Computed properties of ZnCdAl4Se8 (C2)

This crystal was built from CdAl2Se4 (I-4) by replacing 50% of the Cd by Zn in an ordered pattern.

r2SCAN: meta-GGA DFT (VASP), gave the structure
HSE06@PBE: hybrid DFT (GPAW), at the r2SCAN geometry
PBEsol: plane-wave DFT (VASP), relaxed for itself

Computing times, on virtual CPUs of a shared AMD EPYC server
Method | k-points | One run
r2SCAN (VASP) | 4×4×3 | not given
PBEsol (VASP) | 4×4×3 | not given
mBJ (VASP) | 4×4×3 | not given
HSE06@PBE (GPAW) | 2×2×2 | 2.1 min on 2 CPUs
One run is the wall time to compute the 14-atom cell from scratch, at fixed geometry with those k-points, plus any analysis of its bands, orbitals and charges, which differs between methods.

The crystal is monoclinic (C2). Its primitive cell in fractional coordinates:
a, b, c = 6.757, 6.757, 8.044 Å; α, β, γ = 89.98°, 90.02°, 72.94°
Al 0.9992 0.5007 0.7544
Al 0.5007 0.9992 0.2456
Al 0.5029 0.5029 0
Al 0.9971 0.9971 0.5
Se 0.1275 0.1284 0.7437
Se 0.6477 0.6322 0.231
Se 0.6322 0.6477 0.769
Se 0.1284 0.1275 0.2563
Se 0.6134 0.1305 0.9968
Se 0.0936 0.6264 0.4968
Se 0.6264 0.0936 0.5032
Se 0.1305 0.6134 0.0032
Zn 0.9988 0.9988 0
Cd 0.5017 0.5017 0.5

Method | Band gap (eV) | Formation energy (eV/atom) | Volume per atom (Å³) | Harmonic-mean electron mass (m_e)
r2SCAN | 2.73 | −0.978 | 25.08 | 0.212
HSE06@PBE | 3.05 | n/a | n/a | n/a
PBEsol | 2.07 | −0.779 | 24.43 | 0.181

In r2SCAN the gap is direct in this ordered cell; the valence edge is mainly Se p.

At 0 K, the machine-learned potential PET-OMAD-S finds no imaginary vibration in a supercell of 56 atoms. Its r2SCAN energy of mixing from CdAl2Se4 and ZnAl2Se4 in the I-4 structure is +5 meV/atom.